SnHfSi2O8 (C2)

SnHfSi2O8 was built from SnGeSi2O8 (C2; itself made from SiO2 by substitution) by replacing Ge by Hf.

How was it computed?
PBE: plane-wave DFT (VASP), gave the structure
HSE06@PBE: hybrid DFT (GPAW), at the PBE geometry
SevenNet-0: machine-learned potential, relaxed for itself
r2SCAN: meta-GGA DFT (VASP), at the PBE geometry

Computing times, on virtual CPUs of a shared server
Method | k-points | One run
PBE (VASP) | 5×5×4 | not given
r2SCAN (VASP) | 5×5×4 | not given
HSE06@PBE (GPAW) | 3×3×2 | 3.3 min on 4 CPUs
SevenNet-0 | n/a | under 1 s on 1 CPU
One run is the wall time to compute the 12-atom cell from scratch, at fixed geometry with those k-points, plus any analysis of its bands, orbitals and charges, which differs between methods.

An atom moved by 1.1 Å as the cell relaxed, so its bonds may not be those that it was built with.

Where are the atoms?
The crystal is monoclinic, C2 (No. 5), with a = 7.873 Å, b = 8.104 Å, c = 7.821 Å, β = 90.6°. Its sites are O 4c (0.080, 0.877, 0.314), 4c (0.164, 0.130, 0.122), 4c (0.110, 0.396, 0.827), 4c (0.308, 0.097, 0.434); Si 4c (0.263, 0.500, 0.737); Hf 2a (0, 0.264, 0); Sn 2b (0, 0.737, 1/2). Hf has 4 O at 1.93 to 1.94 Å; Si has 4 O at 1.63 to 1.64 Å; Sn has 4 O at 1.95 to 1.96 Å.

What does the calculation predict?
Property | Method and value
Band gap (eV) | PBE gives 3.38, HSE06@PBE gives 5.17, r2SCAN gives 4.00
Formation energy (eV/atom) | PBE gives −2.561, SevenNet-0 gives −2.602
Volume per atom (Å³) | PBE gives 20.79, SevenNet-0 gives 21.34
Bulk modulus (GPa) | SevenNet-0 gives 30
Harmonic-mean electron mass (m_e) | PBE gives 0.934

In PBE the gap is direct; the valence edge is mainly O p; the conduction edge is mainly Sn s, O p and O s.

What is known of its stability?
At 0 K, SevenNet-0 finds no imaginary vibration in a supercell of 48 atoms.